Orthorhombic Mo2PtNi from first principles

This crystal was derived from Mo2PtAg (Pmm2; itself made from MoPt by substitution) by replacing Ag by Ni.

How was it computed?
Our DFT code relaxed the cell in r2SCAN, with our DFT code's soft PAW datasets, plane waves to 500 eV, Gaussian smearing of 0.1 eV. A copy was also relaxed with PBEsol (our DFT code).

Computing times, on virtual CPUs of a shared AMD EPYC server
Method | k-points | One run
r2SCAN (our DFT code) | 14×9×8 | 68 s on 1 CPU
PBEsol (our DFT code) | 14×9×8 | 46 s on 1 CPU
LAK (VASP) | 14×9×8 | not given
HSE06 (our DFT code) | 11×7×7 | 46 s on 4 CPUs
HSE12s (our DFT code) | 11×7×7 | 57 s on 4 CPUs
RPA@r2SCAN (VASP) | n/a | not given
One run is the wall time to compute the 4-atom cell from scratch, at fixed geometry with those k-points, plus any analysis of its bands, orbitals and charges, which differs between methods. The RPA's time for a cell covers about twenty starts of its program, on the primitive cell and several k-meshes, which count as one run.

The properties listed below are for a state with no moment on Ni. The plasma energy is the unscreened one, from the bands' slopes on the Fermi surface, which was sampled on a fine grid of its own, and not on the k-mesh. It is not the plasmon's energy, which is shifted by transitions between bands. Among metals that have been measured, Drude fits to optical data mostly come within 10% of such values for simple and noble metals. They are up to about 40% lower for transition metals and their compounds, and lower still for strongly correlated ones. The mean over directions is a root mean square. Spin-orbit coupling can matter with Pt: in tests on metals with 5d elements, it lowered the plasma energy by 5% typically and 17% at most. The resistivity is only the part that phonons cause in a perfect, ordered crystal, by the Boltzmann equation with harmonic phonons and no thermal expansion. In tests, half of 74 compounds measured 1.1 to 2 times r2SCAN's value, or 1.2 to 2.1 times PBEsol's, in part from their defects. A quarter measured more, carbides often several times as much, and a few about a third less than was computed. Spin-orbit coupling is left out, and can matter with Pt: in tests with Ta, W, Re, Ir and Pt, leaving it out put the resistivity 4 to 36% low. The mean over directions is the inverse of the mean conductivity, and is near a polycrystal's value.

Where are the atoms?
The crystal is orthorhombic (Pmm2). Its primitive cell in JSON:
{"lattice_angstrom": [[2.6844, 0.0, 0.0], [0.0, 4.3571, 0.0], [0.0, 0.0, 4.8345]], "species": ["Mo", "Mo", "Ni", "Pt"], "fractional": [[0.0, 0.0, 0.8298], [0.0, 0.5, 0.1579], [0.5, 0.5, 0.665], [0.5, 0.0, 0.3473]]}

What does the calculation predict?
Property | r2SCAN | PBEsol
Formation energy (eV/atom) | −0.150 | −0.185
Volume per atom (Å³) | 14.14 | 13.91
Resistivity from phonons at 300 K (mean over directions), in μΩ cm | 20.4 | 19.7
Drude plasma energy (mean over directions), in eV | 5.03 | 4.98

It has no band gap in r2SCAN, and the states at the Fermi level are mainly Mo d and Ni d. It has none in HSE06 or HSE12s either.

What is known of its stability?
At 0 K, r2SCAN finds no imaginary vibration in a supercell of 120 atoms, though the machine-learned potential SevenNet-0 finds it unstable against strain. The RPA's numerical error is about 5 meV per atom in a crystal with a clear gap and 15 in one without, or at times three times that, so it doesn't resolve smaller differences. Its formation energies count from magnetic elements whose own energies can be 0.1 to 0.2 eV per atom off. In RPA@r2SCAN (VASP), at the r2SCAN geometry, this crystal's formation energy from the elements is −0.184 eV/atom.